Relaxed structures: Ti2MnCo

Films of Ti2MnCo with (110) faces were cut to different thicknesses. Each has the bulk's composition, and bare surfaces. The in-plane lattice was held at the bulk's, and all atoms relaxed.

The (110) surface of Ti2MnCo (P4/mmm), 4.2 Å film, relaxed in PBEsol (VASP) (doubtful):
8
Lattice="5.8384 0 0 0 4.1483 0 0 0 15.0776" pbc="T T F"
Ti 1.446 2.074 6.482
Ti 4.392 2.074 6.482
Mn 0 0 6.724
Co 2.919 0 6.749
Co 2.919 2.074 8.329
Mn 0 2.074 8.354
Ti 1.446 0 8.596
Ti 4.392 0 8.596

The (110) surface of Ti2MnCo (P4/mmm), 6.2 Å film, relaxed in PBEsol (VASP) (doubtful):
12
Lattice="5.8384 0 0 0 4.1483 0 0 0 17.1552" pbc="T T F"
Ti 1.442 2.074 6.506
Ti 4.397 2.074 6.506
Mn 0 0 6.598
Co 2.919 0 6.671
Ti 1.436 0 8.578
Ti 4.403 0 8.578
Mn 0 2.074 8.578
Co 2.919 2.074 8.578
Co 2.919 0 10.485
Mn 0 0 10.558
Ti 1.442 2.074 10.649
Ti 4.397 2.074 10.649

The (110) surface of Ti2MnCo (P4/mmm), 8.3 Å film, relaxed in PBEsol (VASP) (doubtful):
16
Lattice="5.8384 0 0 0 4.1483 0 0 0 19.2328" pbc="T T F"
Ti 1.439 2.074 6.507
Ti 4.399 2.074 6.507
Mn 0 0 6.626
Co 2.919 0 6.695
Ti 1.44 0 8.571
Ti 4.399 0 8.571
Mn 0 2.074 8.554
Co 2.919 2.074 8.569
Mn 0 0 10.679
Co 2.919 0 10.664
Ti 1.44 2.074 10.662
Ti 4.399 2.074 10.662
Co 2.919 2.074 12.537
Mn 0 2.074 12.607
Ti 1.439 0 12.726
Ti 4.399 0 12.726
